Relaxed structures: Ga5AlAs3Sb3

One point defect at a time was put into Ga5AlAs3Sb3: As-on-Ga antisite (site 3 of 5); Al-on-Sb antisite (next to 1 Al and 3 Ga). The perfect cell has 48 atoms. Its lattice was held, and the atoms relaxed.

Ga5AlAs3Sb3 (P3m1), relaxed in r2SCAN:
{"group": "P3m1", "cell": {"a": 4.168, "c": 20.672}, "sites": [["Al", "1c", "2/3", "1/3", 0.3343], ["As", "1b", "1/3", "2/3", 0.0382], ["As", "1b", "1/3", "2/3", 0.706], ["As", "1c", "2/3", "1/3", 0.5486], ["Ga", "1b", "1/3", "2/3", 0.1572], ["Ga", "1b", "1/3", "2/3", 0.5111], ["Ga", "1b", "1/3", "2/3", 0.8252], ["Ga", "1c", "2/3", "1/3", 0.0012], ["Ga", "1c", "2/3", "1/3", 0.6684], ["Sb", "1b", "1/3", "2/3", 0.3824], ["Sb", "1c", "2/3", "1/3", 0.2051], ["Sb", "1c", "2/3", "1/3", 0.8725]]}

Ga5AlAs3Sb3 (P3m1), relaxed in PBEsol:
{"group": "P3m1", "cell": {"a": 4.158, "c": 20.595}, "sites": [["Al", "1b", "1/3", "2/3", 0.6653], ["As", "1b", "1/3", "2/3", 0.4516], ["As", "1c", "2/3", "1/3", 0.2948], ["As", "1c", "2/3", "1/3", 0.9623], ["Ga", "1b", "1/3", "2/3", 0.3314], ["Ga", "1b", "1/3", "2/3", 0.9991], ["Ga", "1c", "2/3", "1/3", 0.1756], ["Ga", "1c", "2/3", "1/3", 0.4875], ["Ga", "1c", "2/3", "1/3", 0.8431], ["Sb", "1b", "1/3", "2/3", 0.1277], ["Sb", "1b", "1/3", "2/3", 0.7947], ["Sb", "1c", "2/3", "1/3", 0.6166]]}

A neutral As-on-Ga antisite (site 3 of 5) in Ga5AlAs3Sb3 (P3m1), 48-atom cell, relaxed in r2SCAN:
{"group": "P3m1", "cell": {"a": 8.336, "c": 20.672}, "sites": [["Al", "1b", "1/3", "2/3", 0.6674], ["Al", "3d", 0.3362, 0.1681, 0.6654], ["As", "1a", 0, 0, 0.2962], ["As", "1a", 0, 0, 0.4854], ["As", "1a", 0, 0, 0.9619], ["As", "1b", "1/3", "2/3", 0.451], ["As", "3d", 0.0008, 0.5004, 0.2939], ["As", "3d", 0.3509, 0.1755, 0.451], ["As", "3d", 0.5003, 0.0006, 0.9619], ["Ga", "1a", 0, 0, 0.1762], ["Ga", "1a", 0, 0, 0.8428], ["Ga", "1b", "1/3", "2/3", 0.3305], ["Ga", "1b", "1/3", "2/3", 0.9985], ["Ga", "3d", 0.0003, 0.5002, 0.1745], ["Ga", "3d", 0.0032, 0.5016, 0.4897], ["Ga", "3d", 0.333, 0.1665, 0.9991], ["Ga", "3d", 0.3359, 0.1679, 0.3307], ["Ga", "3d", 0.5004, 0.0009, 0.8427], ["Sb", "1a", 0, 0, 0.618], ["Sb", "1b", "1/3", "2/3", 0.1273], ["Sb", "1b", "1/3", "2/3", 0.7961], ["Sb", "3d", 0.0019, 0.5009, 0.6177], ["Sb", "3d", 0.3326, 0.1663, 0.7946], ["Sb", "3d", 0.3326, 0.1663, 0.1281]]}

A neutral As-on-Ga antisite (site 3 of 5) in Ga5AlAs3Sb3 (P3m1), 48-atom cell, relaxed in PBEsol:
{"group": "P3m1", "cell": {"a": 8.316, "c": 20.595}, "sites": [["Al", "1b", "1/3", "2/3", 0.6679], ["Al", "3d", 0.3357, 0.1678, 0.6652], ["As", "1a", 0, 0, 0.2965], ["As", "1a", 0, 0, 0.4845], ["As", "1a", 0, 0, 0.9622], ["As", "1b", "1/3", "2/3", 0.4508], ["As", "3d", 0.0008, 0.5004, 0.2942], ["As", "3d", 0.3508, 0.1754, 0.4511], ["As", "3d", 0.5004, 0.0008, 0.9622], ["Ga", "1a", 0, 0, 0.1763], ["Ga", "1a", 0, 0, 0.843], ["Ga", "1b", "1/3", "2/3", 0.3302], ["Ga", "1b", "1/3", "2/3", 0.9983], ["Ga", "3d", 0.0004, 0.5002, 0.1745], ["Ga", "3d", 0.0038, 0.5019, 0.4896], ["Ga", "3d", 0.333, 0.1665, 0.9992], ["Ga", "3d", 0.3359, 0.1679, 0.3306], ["Ga", "3d", 0.5007, 0.0013, 0.8427], ["Sb", "1a", 0, 0, 0.6168], ["Sb", "1b", "1/3", "2/3", 0.1272], ["Sb", "1b", "1/3", "2/3", 0.7965], ["Sb", "3d", 0.0022, 0.5011, 0.6176], ["Sb", "3d", 0.3321, 0.1661, 0.7945], ["Sb", "3d", 0.3325, 0.1662, 0.1282]]}

A neutral Al-on-Sb antisite (next to 1 Al and 3 Ga) in Ga5AlAs3Sb3 (P3m1), 48-atom cell, relaxed in r2SCAN:
{"group": "P3m1", "cell": {"a": 8.336, "c": 20.672}, "sites": [["Al", "1a", 0, 0, 0.6673], ["Al", "1a", 0, 0, 0.7892], ["Al", "3d", 0.0018, 0.5009, 0.6651], ["As", "1a", 0, 0, 0.4516], ["As", "1c", "2/3", "1/3", 0.2944], ["As", "1c", "2/3", "1/3", 0.9602], ["As", "3d", 0.1667, 0.3334, 0.2944], ["As", "3d", 0.1672, 0.3344, 0.9624], ["As", "3d", 0.5003, 0.0005, 0.4511], ["Ga", "1a", 0, 0, 0.3323], ["Ga", "1a", 0, 0, 0.9997], ["Ga", "1c", "2/3", "1/3", 0.176], ["Ga", "1c", "2/3", "1/3", 0.4892], ["Ga", "1c", "2/3", "1/3", 0.84], ["Ga", "3d", 0.1573, 0.3145, 0.8438], ["Ga", "3d", 0.1668, 0.3336, 0.1757], ["Ga", "3d", 0.1673, 0.3346, 0.4887], ["Ga", "3d", 0.5001, 0.0002, 0.3319], ["Ga", "3d", 0.5007, 0.0013, 0.999], ["Sb", "1a", 0, 0, 0.1282], ["Sb", "1c", "2/3", "1/3", 0.6179], ["Sb", "3d", 0.0051, 0.5025, 0.7949], ["Sb", "3d", 0.1658, 0.3316, 0.6164], ["Sb", "3d", 0.5003, 0.0007, 0.1277]]}

A neutral Al-on-Sb antisite (next to 1 Al and 3 Ga) in Ga5AlAs3Sb3 (P3m1), 48-atom cell, relaxed in PBEsol:
{"group": "P3m1", "cell": {"a": 8.316, "c": 20.595}, "sites": [["Al", "1a", 0, 0, 0.6667], ["Al", "1a", 0, 0, 0.7888], ["Al", "3d", 0.002, 0.501, 0.6655], ["As", "1a", 0, 0, 0.4518], ["As", "1c", "2/3", "1/3", 0.2951], ["As", "1c", "2/3", "1/3", 0.9601], ["As", "3d", 0.1667, 0.3334, 0.2951], ["As", "3d", 0.1672, 0.3343, 0.9629], ["As", "3d", 0.5003, 0.0006, 0.4512], ["Ga", "1a", 0, 0, 0.3323], ["Ga", "1a", 0, 0, 0.9991], ["Ga", "1c", "2/3", "1/3", 0.1765], ["Ga", "1c", "2/3", "1/3", 0.489], ["Ga", "1c", "2/3", "1/3", 0.8396], ["Ga", "3d", 0.1565, 0.313, 0.844], ["Ga", "3d", 0.1669, 0.3337, 0.1762], ["Ga", "3d", 0.1674, 0.3348, 0.4881], ["Ga", "3d", 0.5001, 0.0002, 0.3319], ["Ga", "3d", 0.5008, 0.0017, 0.9982], ["Sb", "1a", 0, 0, 0.1279], ["Sb", "1c", "2/3", "1/3", 0.6179], ["Sb", "3d", 0.0064, 0.5032, 0.7953], ["Sb", "3d", 0.166, 0.332, 0.616], ["Sb", "3d", 0.5003, 0.0007, 0.1272]]}
